Cr7Ir (I4/mmm)

Cr7Ir was derived from V7Ir (I4/mmm) by replacing V by Cr.

Method
The geometry is from r2SCAN (500 eV cutoff) under symmetry constraints. Values from the machine-learned potential PET-OMat-S follow a separate relaxation.

Computing times, on virtual CPUs of a shared Intel Xeon server
Method | k-points | One run
r2SCAN | 9×9×9 | 90 s on 2 CPUs
r2SCAN (second run) | 9×9×9 | 96 s on 2 CPUs
PET-OMat-S | n/a | under 1 s on 1 CPU
One run is the wall time to compute the 8-atom cell from scratch, at fixed geometry with those k-points, plus any analysis of its bands, orbitals and charges, which differs between methods.

r2SCAN tends to overstate a metal's moments. The spins were started parallel, and another order may lie lower.

Structure
The crystal is tetragonal (I4/mmm). Its primitive cell in POSCAR format:
Cr7Ir
1.0
0 -4.1796 0
-4.1796 0 0
2.0898 -2.0898 -6.0726
Cr Ir
7 1
Direct
0 0 0
0.2503 0.7497 0.4994
0.7497 0.2503 0.5006
0.63 0.87 0.74
0.37 0.13 0.26
0.13 0.37 0.74
0.87 0.63 0.26
0.5 0.5 0

Properties
Property | Method and value
Formation energy (eV/atom) | PET-OMat-S gives 0.018
Volume per atom (Å³) | PET-OMat-S gives 12.02
Bulk modulus (GPa) | PET-OMat-S gives 208

The hybrid HSE06 in a DFT program has no result, as its electronic state failed the program's own checks.

Stability
At 0 K, r2SCAN finds no imaginary vibration at the zone centre.